Relaxed structures: Ba3ScPb2O9

In Ba3ScPb2O9, one Pb atom in 4 was replaced by Cd or Sb. All runs used one cell of 30 atoms, in which the atoms and the lattice relaxed.

Ba3ScPb2O9 (P-3m1), relaxed in r2SCAN+rVV10:
{"group": "P-3m1", "cell": {"a": 5.976, "c": 7.338}, "sites": [["Ba", "1a", 0, 0, 0], ["Ba", "2d", "1/3", "2/3", 0.6649], ["O", "3e", 0, 0.5, 0], ["O", "6i", 0.1638, 0.3276, 0.3366], ["Pb", "2d", "1/3", "2/3", 0.1737], ["Sc", "1b", 0, 0, 0.5]]}

Ba3ScPb2O9 (P-3m1), relaxed in HSE06:
{"group": "P-3m1", "cell": {"a": 5.966, "c": 7.334}, "sites": [["Ba", "1a", 0, 0, 0], ["Ba", "2d", "1/3", "2/3", 0.3364], ["O", "3e", 0, 0.5, 0], ["O", "6i", 0.1644, 0.3288, 0.6645], ["Pb", "2d", "1/3", "2/3", 0.8257], ["Sc", "1b", 0, 0, 0.5]]}

Ba3ScPb2O9 (P-3m1), relaxed in HISS:
{"group": "P-3m1", "cell": {"a": 5.931, "c": 7.285}, "sites": [["Ba", "1a", 0, 0, 0], ["Ba", "2d", "1/3", "2/3", 0.6632], ["O", "3e", 0, 0.5, 0], ["O", "6i", 0.1649, 0.3299, 0.3343], ["Pb", "2d", "1/3", "2/3", 0.1742], ["Sc", "1b", 0, 0, 0.5]]}

Cd substituting for Pb in Ba3ScPb2O9 (P-3m1), 1 in 4, relaxed in r2SCAN (doubtful):
30
Lattice="5.9777 0 0 -2.9889 5.1768 0 0 0 14.685" pbc="T T T"
O 2.989 0.002 0.004
O 1.496 2.587 0.004
O 4.482 2.587 0.004
Pb 2.989 1.726 1.278
O 1.47 0.848 2.488
O 4.508 0.848 2.488
Ba 0 3.451 2.532
O 2.989 3.48 2.488
Sc 0 0 3.65
O 0 1.688 4.894
Ba 2.989 1.726 4.933
O -1.527 4.333 4.894
O 1.527 4.333 4.894
Cd 0 3.451 6.088
Ba 0 0 7.271
O 2.989 0.007 7.327
O 1.501 2.585 7.327
O 4.477 2.585 7.327
Pb 2.989 1.726 8.609
O 1.478 0.853 9.805
O 4.5 0.853 9.805
Ba 0 3.451 9.76
O 2.989 3.471 9.805
Sc 0 0 11.003
O 0 1.693 12.204
Ba 2.989 1.726 12.216
O -1.522 4.33 12.204
O 1.522 4.33 12.204
Pb 0 3.451 13.409
Ba 0 0 14.676

Cd substituting for Pb in Ba3ScPb2O9 (P-3m1), 1 in 4, relaxed in PBEsol:
30
Lattice="5.9499 0 0 -2.9749 5.1527 0 0 0 14.6198" pbc="T T T"
O 2.975 0.003 0.004
O 1.49 2.575 0.004
O 4.46 2.575 0.004
Pb 2.975 1.718 1.282
O 1.457 0.841 2.489
O 4.493 0.841 2.489
Ba 0 3.435 2.535
O 2.975 3.47 2.489
Sc 0 0 3.647
O 0 1.68 4.873
Ba 2.975 1.718 4.918
O -1.52 4.313 4.873
O 1.52 4.313 4.873
Cd 0 3.435 6.056
Ba 0 0 7.225
O 2.975 0.005 7.281
O 1.492 2.574 7.281
O 4.458 2.574 7.281
Pb 2.975 1.718 8.568
Ba 0 3.435 9.711
O 1.466 0.847 9.766
O 4.484 0.847 9.766
O 2.975 3.46 9.766
Sc 0 0 10.949
O 0 1.679 12.143
O -1.52 4.313 12.143
O 1.52 4.313 12.143
Ba 2.975 1.718 12.159
Pb 0 3.435 13.345
Ba 0 0 14.612

Cd substituting for Pb in Ba3ScPb2O9 (P-3m1), 1 in 4, relaxed in r2SCAN+rVV10:
30
Lattice="5.9546 0 0 -2.9773 5.1568 0 0 0 14.6235" pbc="T T T"
O 2.977 0.002 0.005
O 1.49 2.578 0.005
O 4.465 2.578 0.005
Pb 2.977 1.719 1.274
O 1.463 0.845 2.48
O 4.491 0.845 2.48
Ba 0 3.438 2.519
O 2.977 3.467 2.48
Sc 0 0 3.64
O 0 1.685 4.876
Ba 2.977 1.719 4.91
O -1.518 4.314 4.876
O 1.518 4.314 4.876
Cd 0 3.438 6.062
Ba 0 0 7.245
O 2.977 0.004 7.293
O 1.492 2.576 7.293
O 4.463 2.576 7.293
Pb 2.977 1.719 8.569
Ba 0 3.438 9.72
O 1.471 0.849 9.76
O 4.484 0.849 9.76
O 2.977 3.459 9.76
Sc 0 0 10.956
O 0 1.686 12.153
Ba 2.977 1.719 12.165
O -1.517 4.314 12.153
O 1.517 4.314 12.153
Pb 0 3.438 13.353
Ba 0 0 14.616

Cd substituting for Pb in Ba3ScPb2O9 (P-3m1), 1 in 4, relaxed in HSE06 (doubtful: a missing or small moment may come from starting with too little spin, or none):
30
Lattice="5.9527 0 0 -2.9764 5.1552 0 0 0 14.5759" pbc="T T T"
O 2.976 0.002 0.015
O 1.49 2.577 0.015
O 4.463 2.577 0.015
Pb 2.976 1.718 1.278
O 1.469 0.848 2.498
O 4.484 0.848 2.498
Ba 0 3.437 2.489
O 2.976 3.459 2.498
Sc 0 0 3.614
O 0 1.719 4.876
Ba 2.976 1.718 4.865
O -1.487 4.296 4.876
O 1.487 4.296 4.876
Cd 0 3.437 6.043
Ba 0 0 7.257
O -1.479 2.583 7.25
O 1.479 2.583 7.25
O 0 5.144 7.25
Pb 2.976 1.718 8.55
O 1.468 0.848 9.687
O 4.484 0.848 9.687
Ba 0 3.437 9.735
O 2.976 3.46 9.687
Sc 0 0 10.929
O 0 1.692 12.109
Ba 2.976 1.718 12.143
O -1.511 4.309 12.109
O 1.511 4.309 12.109
Pb 0 3.437 13.307
Ba 0 0 14.545

Cd substituting for Pb in Ba3ScPb2O9 (P-3m1), 1 in 4, relaxed in HISS:
30
Lattice="5.9192 0 0 -2.9596 5.1261 0 0 0 14.476" pbc="T T T"
O 2.96 0 0.022
O -1.48 2.563 0.022
O 1.48 2.563 0.022
Pb 2.96 1.709 1.265
Ba 0 3.417 2.434
O 1.467 0.847 2.497
O 4.452 0.847 2.497
O 2.96 3.432 2.497
Sc 0 0 3.571
Ba 2.96 1.709 4.812
O 0 1.738 4.864
O -1.455 4.257 4.864
O 1.455 4.257 4.864
Cd 0 3.417 6.011
Ba 0 0 7.246
O -1.46 2.574 7.184
O 1.46 2.574 7.184
O 0 5.104 7.184
Pb 2.96 1.709 8.492
O 1.458 0.842 9.587
O 4.462 0.842 9.587
O 2.96 3.443 9.587
Ba 0 3.417 9.701
Sc 0 0 10.867
O 0 1.69 12.024
O -1.496 4.281 12.024
O 1.496 4.281 12.024
Ba 2.96 1.709 12.08
Pb 0 3.417 13.221
Ba 0 0 14.431

Sb substituting for Pb in Ba3ScPb2O9 (P-3m1), 1 in 4, relaxed in r2SCAN:
30
Lattice="5.9461 0 0 -2.9731 5.1495 0 0 0 14.6242" pbc="T T T"
Ba 0 0 0.007
O 2.973 0 0.021
O -1.487 2.575 0.021
O 1.487 2.575 0.021
Pb 2.973 1.717 1.314
O 1.457 0.841 2.538
O 4.489 0.841 2.538
Ba 0 3.433 2.455
O 2.973 3.467 2.538
Sc 0 0 3.706
Ba 2.973 1.717 4.851
O 0 1.781 4.946
O -1.431 4.259 4.946
O 1.431 4.259 4.946
Sb 0 3.433 6.041
O -1.415 2.616 7.223
O 1.415 2.616 7.223
O 0 5.066 7.223
Ba 0 0 7.332
Pb 2.973 1.717 8.517
O 1.458 0.842 9.695
O 4.488 0.842 9.695
O 2.973 3.466 9.695
Ba 0 3.433 9.762
Sc 0 0 10.934
O 0 1.687 12.137
O -1.512 4.306 12.137
O 1.512 4.306 12.137
Ba 2.973 1.717 12.164
Pb 0 3.433 13.351

Sb substituting for Pb in Ba3ScPb2O9 (P-3m1), 1 in 4, relaxed in PBEsol:
30
Lattice="5.9229 0 0 -2.9615 5.1294 0 0 0 14.5682" pbc="T T T"
Ba 0 0 0.005
O 2.961 0 0.021
O -1.481 2.565 0.021
O 1.481 2.565 0.021
Pb 2.961 1.71 1.315
Ba 0 3.42 2.443
O 1.447 0.836 2.536
O 4.476 0.836 2.536
O 2.961 3.458 2.536
Sc 0 0 3.694
Ba 2.961 1.71 4.831
O 0 1.763 4.918
O -1.434 4.248 4.918
O 1.434 4.248 4.918
Sb 0 3.42 6.012
O -1.413 2.604 7.197
O 1.413 2.604 7.197
O 0 5.052 7.197
Ba 0 0 7.311
Pb 2.961 1.71 8.49
O 1.445 0.835 9.662
O 4.477 0.835 9.662
Ba 0 3.42 9.727
O 2.961 3.46 9.662
Sc 0 0 10.893
O 0 1.675 12.082
Ba 2.961 1.71 12.119
O -1.511 4.292 12.082
O 1.511 4.292 12.082
Pb 0 3.42 13.294

Sb substituting for Pb in Ba3ScPb2O9 (P-3m1), 1 in 4, relaxed in r2SCAN+rVV10:
30
Lattice="5.924 0 0 -2.962 5.1303 0 0 0 14.5706" pbc="T T T"
Ba 0 0 0.009
O 2.962 0.001 0.02
O 1.481 2.565 0.02
O 4.443 2.565 0.02
Pb 2.962 1.71 1.309
Ba 0 3.42 2.444
O 1.451 0.838 2.527
O 4.473 0.838 2.527
O 2.962 3.455 2.527
Sc 0 0 3.697
Ba 2.962 1.71 4.832
O 0 1.771 4.927
O -1.428 4.245 4.927
O 1.428 4.245 4.927
Sb 0 3.42 6.019
O -1.411 2.606 7.197
O 1.411 2.606 7.197
O 0 5.049 7.197
Ba 0 0 7.306
Pb 2.962 1.71 8.484
O 1.452 0.838 9.66
O 4.472 0.838 9.66
Ba 0 3.42 9.727
O 2.962 3.453 9.66
Sc 0 0 10.894
O 0 1.68 12.093
Ba 2.962 1.71 12.119
O -1.507 4.29 12.093
O 1.507 4.29 12.093
Pb 0 3.42 13.302

Sb substituting for Pb in Ba3ScPb2O9 (P-3m1), 1 in 4, relaxed in HSE06 (doubtful: a missing or small moment may come from starting with too little spin, or none):
30
Lattice="5.9178 0 0 -2.9589 5.1249 0 0 0 14.5711" pbc="T T T"
Ba 0 0 0.01
O 2.959 0.001 0.017
O 1.48 2.562 0.017
O 4.437 2.562 0.017
Pb 2.959 1.708 1.316
O 1.454 0.839 2.512
O 4.464 0.839 2.512
Ba 0 3.417 2.462
O 2.959 3.446 2.512
Sc 0 0 3.691
Ba 2.959 1.708 4.834
O 0 1.773 4.926
O -1.423 4.238 4.926
O 1.423 4.238 4.926
Sb 0 3.417 6.021
O -1.411 2.602 7.201
O 1.411 2.602 7.201
O 0 5.046 7.201
Ba 0 0 7.3
Pb 2.959 1.708 8.484
O 1.456 0.841 9.664
O 4.461 0.841 9.664
Ba 0 3.417 9.721
O 2.959 3.443 9.664
Sc 0 0 10.882
O 0 1.682 12.111
Ba 2.959 1.708 12.108
O -1.502 4.284 12.111
O 1.502 4.284 12.111
Pb 0 3.417 13.301

Sb substituting for Pb in Ba3ScPb2O9 (P-3m1), 1 in 4, relaxed in HISS:
30
Lattice="5.8842 0 0 -2.9421 5.0958 0 0 0 14.4719" pbc="T T T"
Ba 0 0 0.006
O 2.942 0 0.017
O -1.471 2.548 0.017
O 1.471 2.548 0.017
Pb 2.942 1.699 1.303
Ba 0 3.397 2.45
O 1.451 0.838 2.482
O 4.433 0.838 2.482
O 2.942 3.42 2.482
Sc 0 0 3.669
Ba 2.942 1.699 4.802
O 0 1.768 4.895
O -1.411 4.212 4.895
O 1.411 4.212 4.895
Sb 0 3.397 5.987
O -1.404 2.587 7.152
O 1.404 2.587 7.152
O 0 5.018 7.152
Ba 0 0 7.253
Pb 2.942 1.699 8.426
O 1.453 0.839 9.595
O 4.431 0.839 9.595
O 2.942 3.418 9.595
Ba 0 3.397 9.656
Sc 0 0 10.807
O 0 1.677 12.042
Ba 2.942 1.699 12.015
O -1.489 4.257 12.042
O 1.489 4.257 12.042
Pb 0 3.397 13.211
